Relaxed structures: Sn2SSe

In Sn2SSe, every Sn atom was replaced by Zn, Ge or Hg. Each began in the structure of Sn2SSe, and the atoms and the lattice relaxed within its symmetry.

Sn2SSe (Amm2), relaxed in rev-vdW-DF2 (VASP):
{"group": "Amm2", "cell": {"a": 4.195, "b": 4.185, "c": 11.609}, "sites": [["S", "2b", 0.5, 0, 0.8528], ["Se", "2a", 0, 0, 0.1413], ["Sn", "2a", 0, 0, 0.3773], ["Sn", "2b", 0.5, 0, 0.6287]]}

Zn2SSe (Amm2), unstable to distortion according to a learned potential, relaxed in rev-vdW-DF2 (VASP):
{"group": "Amm2", "cell": {"a": 3.589, "b": 3.568, "c": 12.503}, "sites": [["S", "2b", 0.5, 0, 0.8647], ["Se", "2a", 0, 0, 0.1272], ["Zn", "2a", 0, 0, 0.3347], ["Zn", "2b", 0.5, 0, 0.6734]]}

Ge2SSe (Amm2), unstable to distortion according to a learned potential, relaxed in rev-vdW-DF2 (VASP):
{"group": "Amm2", "cell": {"a": 3.966, "b": 3.949, "c": 11.04}, "sites": [["Ge", "2a", 0, 0, 0.3662], ["Ge", "2b", 0.5, 0, 0.6404], ["S", "2b", 0.5, 0, 0.8564], ["Se", "2a", 0, 0, 0.137]]}

Hg2SSe (Amm2), unstable to distortion according to a learned potential, relaxed in rev-vdW-DF2 (VASP):
{"group": "Amm2", "cell": {"a": 3.843, "b": 3.758, "c": 13.184}, "sites": [["Hg", "2a", 0, 0, 0.3803], ["Hg", "2b", 0.5, 0, 0.6572], ["S", "2b", 0.5, 0, 0.8601], ["Se", "2a", 0, 0, 0.1023]]}

Hg2SSe (Amm2), unstable to distortion according to a learned potential, relaxed in LDA (CP2K):
{"group": "Amm2", "cell": {"a": 3.762, "b": 3.66, "c": 12.93}, "sites": [["Hg", "2a", 0, 0, 0.3868], ["Hg", "2b", 0.5, 0, 0.6575], ["S", "2b", 0.5, 0, 0.8579], ["Se", "2a", 0, 0, 0.0979]]}

Zn2SSe (Amm2), held on the lattice of Sn2SSe, relaxed in rev-vdW-DF2 (VASP):
{"group": "Amm2", "cell": {"a": 4.193, "b": 4.186, "c": 11.607}, "sites": [["S", "2b", 0.5, 0, 0.864], ["Se", "2a", 0, 0, 0.1304], ["Zn", "2a", 0, 0, 0.3376], ["Zn", "2b", 0.5, 0, 0.6681]]}

Zn2SSe (Amm2), held on the lattice of Sn2SSe, relaxed in LDA (CP2K):
{"group": "Amm2", "cell": {"a": 4.096, "b": 4.117, "c": 11.334}, "sites": [["S", "2b", 0.5, 0, 0.1362], ["Se", "2a", 0, 0, 0.8695], ["Zn", "2a", 0, 0, 0.6603], ["Zn", "2b", 0.5, 0, 0.334]]}
